Relaxed structures: Hf2ZrSnO8

In Hf2ZrSnO8, every O atom was replaced by S or Se. Each began in the structure of Hf2ZrSnO8, and the atoms and the lattice relaxed within its symmetry.

Hf2ZrSnO8 (I-42m), relaxed in r2SCAN (VASP):
{"group": "I-42m", "cell": {"a": 5.063, "c": 10.495}, "sites": [["Hf", "4d", 0, 0.5, 0.25], ["O", "8i", 0.223, 0.223, 0.8434], ["O", "8i", 0.2371, 0.2371, 0.5973], ["Sn", "2b", 0, 0, 0.5], ["Zr", "2a", 0, 0, 0]]}

Hf2ZrSnS8 (I-42m), unstable to distortion according to a learned potential, relaxed in PBEsol (GPAW):
{"group": "I-42m", "cell": {"a": 6.142, "c": 12.854}, "sites": [["Hf", "4d", 0, 0.5, 0.25], ["S", "8i", 0.1993, 0.1993, 0.8412], ["S", "8i", 0.2344, 0.2344, 0.6015], ["Sn", "2b", 0, 0, 0.5], ["Zr", "2a", 0, 0, 0]]}

Hf2ZrSnSe8 (I-42m), unstable to distortion according to a learned potential, relaxed in PBEsol (GPAW):
{"group": "I-42m", "cell": {"a": 6.459, "c": 13.51}, "sites": [["Hf", "4d", 0, 0.5, 0.25], ["Se", "8i", 0.1999, 0.1999, 0.8415], ["Se", "8i", 0.2361, 0.2361, 0.603], ["Sn", "2b", 0, 0, 0.5], ["Zr", "2a", 0, 0, 0]]}
